Magnetic moments of DyFe3Zn2 (P6/mmm)

The starting structure is that of LaCo3Ga2 (Cmmm), with La replaced by Dy, Co replaced by Fe, and Ga replaced by Zn.

VASP relaxed the atoms and the lattice in PBE, with PBE PAW potentials (Fe_pv, Zn, Dy_3), a 520 eV cutoff, Gaussian smearing of 0.1 eV and 4×4×6 k-points along the computed cell's own vectors. The spins are collinear and spin–orbit coupling is left out, so no moment has an orbital part. An atom's moment is the part within a sphere round it, so the atoms' moments needn't add up to the cell's. In a test, such moments on V to Ni lay typically 0.2 to 0.4 μB from measured ordered moments.

Computing times, on virtual CPUs of a shared server
Method | k-points | Work | Runs | Total CPU time
PBE (VASP) | 4×4×6 | 1 cell of 18 atoms, relaxed | 5 | 11 h
A total includes any relaxation, mostly from another method's geometry, and further runs for band edges, spin states, other properties or references, whose cells and meshes can differ.

The 4f electrons of Dy are frozen in the core, as in Dy³⁺, so no computed moment includes theirs. By Hund's rules the free ion has 10 μB, from spin and orbit together, and a crystal's field can lower that. The PBE formation energy is against the pure elements, each relaxed by the same method, and has no fitted corrections. In a test on known compounds, such values lay typically 0.05 eV per atom from measured enthalpies, and over 0.18 in one case of ten. It doesn't show whether the crystal is stable against other compounds.

The crystal is hexagonal (P6/mmm). Its 18-atom cell in POSCAR format:
DyFe3Zn2
1.0
4.3734 -7.5749 0
4.3734 7.5749 0
0 0 4.1749
Fe Zn Dy
9 6 3
Direct
0.5 0.5 0
0.5 0 0
0 0.5 0
0.8155 0.1845 0
0.8155 0.631 0
0.369 0.1845 0
0.1845 0.8155 0
0.631 0.8155 0
0.1845 0.369 0
0.6931 0.6931 0.5
0.3069 0 0.5
0 0.3069 0.5
0.3069 0.3069 0.5
0.6931 0 0.5
0 0.6931 0.5
0 0 0
0.6667 0.3333 0.5
0.3333 0.6667 0.5

Spin moments in μB, without the 4f electrons of Dy, in the same order of atoms:
PBE: 2.14 2.14 2.14 2.08 2.08 2.08 2.08 2.08 2.08 −0.06 −0.06 −0.06 −0.06 −0.06 −0.06 −0.21 −0.34 −0.34

Net spin moment of the 18-atom cell, without the 4f electrons of Dy: PBE gives 17.24 μB
Formation energy: PBE gives −0.062 eV/atom
Volume: PBE gives 15.37 Å³ per atom

In PBE the state given has parallel spins, and no gap or one of under 0.1 eV. Its spins started with sizes of 3 μB on Fe. The crystal was first relaxed from a start with parallel spins, and two other patterns of signs were then tried at that geometry. Both ended with much the same moments as the first. An order that wasn't tried may lie lower. The relaxation kept the symmetry of the atoms and their starting spins. Any distortions of under 0.02 Å were then averaged out. The crystal started in the space group Cmmm and ended in P6/mmm.